Relaxed structures: MgAg2Al

One point defect at a time was put into MgAg2Al: Mg vacancy; Ag-on-Mg antisite; Ag vacancy. The perfect cell has 32 atoms. Its lattice was held, and the atoms relaxed.

A neutral Mg vacancy in MgAg2Al (Fm-3m), 32-atom cell, relaxed in PBE (VASP):
{"group": "Fm-3m", "cell": {"a": 13.039}, "sites": [["Ag", "32f", 0.1176, 0.1176, 0.1176], ["Ag", "32f", 0.1249, 0.1249, 0.3751], ["Al", "8c", 0.25, 0.25, 0.25], ["Al", "24e", 0, 0, 0.2506], ["Mg", "4b", 0, 0, 0.5], ["Mg", "24d", 0, 0.25, 0.25]]}

A neutral Ag-on-Mg antisite in MgAg2Al (Fm-3m), 32-atom cell, relaxed in PBE (VASP):
{"group": "Fm-3m", "cell": {"a": 13.039}, "sites": [["Ag", "4a", 0, 0, 0], ["Ag", "32f", 0.1249, 0.1249, 0.3751], ["Ag", "32f", 0.1261, 0.1261, 0.1261], ["Al", "8c", 0.25, 0.25, 0.25], ["Al", "24e", 0, 0, 0.2488], ["Mg", "4b", 0, 0, 0.5], ["Mg", "24d", 0, 0.25, 0.25]]}

A neutral Ag vacancy in MgAg2Al (Fm-3m), 32-atom cell, relaxed in PBE (VASP):
{"group": "F-43m", "cell": {"a": 13.039}, "sites": [["Ag", "4a", 0, 0, 0], ["Ag", "4b", 0, 0, 0.5], ["Ag", "4c", 0.25, 0.25, 0.25], ["Ag", "24f", 0, 0, 0.2534], ["Ag", "24g", 0.0011, 0.25, 0.25], ["Al", "16e", 0.1244, 0.1244, 0.3756], ["Al", "16e", 0.1247, 0.1247, 0.8753], ["Mg", "16e", 0.1242, 0.1242, 0.1242], ["Mg", "16e", 0.1338, 0.1338, 0.6338]]}
